KLuTi2O6 (Amm2)

The starting structure is that of BaTiO3 (R3m), with Ba replaced by equal parts of K and Lu in one ordered arrangement.

Method
VASP relaxed the cell in PBE, with PBE PAW potentials (O, K_sv, Ti_sv, Lu_3), a 520 eV cutoff, Gaussian smearing of 0.02 eV. That geometry also served for the hybrid HSE06 (our DFT code). A copy was also relaxed with PBEsol+U (our DFT code; an effective U of 4 eV on Ti d (orthogonalised atomic orbitals)).

Computing times, on virtual CPUs of a shared Intel Xeon (Granite Rapids) server
Method | k-points | One run
PBE (VASP) | 6×6×3 | not given
PBEsol+U (our DFT code) | 6×6×3 | 35 s on 1 CPU
r2SCAN (our DFT code) | 6×6×3 | 44 s on 1 CPU
HSE06 (our DFT code) | 4×4×2 | 3 min on 1 CPU
One run is the wall time to compute the 10-atom cell from scratch, at fixed geometry with those k-points, plus any analysis of its bands, orbitals and charges, which differs between methods.

A machine-learned potential finds that this structure, once disturbed, distorts and gains at least 63 meV per atom. PBE (VASP): With the Lu_3 pseudopotential, Lu's bonds to O and F come out up to about 1% shorter than in all-electron runs with the same functional, and volumes up to 4% smaller. In PBE, the conduction edge lies off the points of symmetry and was only roughly located, which at times puts the electron mass 10% or more off.

Structure
Orthorhombic, Amm2 (No. 38), with a = 7.719 Å, b = 5.519 Å, c = 5.708 Å
O 8f (0.221, 0.257, 0.280), 2a (0, 0, 0.542), 2b (1/2, 0, 0.509)
K 2b (1/2, 0, 0.998)
Ti 4c (0.252, 0, 0.485)
Lu 2a (0, 0, 0.919)

Lu has 5 O at 2.15 to 2.31 Å.

Properties
Property | Method and value
Band gap (eV) | PBE gives 2.44, HSE06 gives 3.96, PBEsol+U gives 2.59
Formation energy (eV/atom) | PBE gives −2.991
Volume per atom (Å³) | PBE gives 12.16, PBEsol+U gives 11.68
Harmonic-mean electron mass (m_e) | PBE gives 1.886, PBEsol+U gives 1.540
Harmonic-mean hole mass (m_e) | PBE gives 1.54, PBEsol+U gives 1.41

In PBE the gap is indirect; the valence edge is mainly O p; the conduction edge is mainly Ti d.

Stability
At 0 K, PBE in our DFT code finds it unstable, with imaginary vibration at the zone centre (down to 76i cm⁻¹).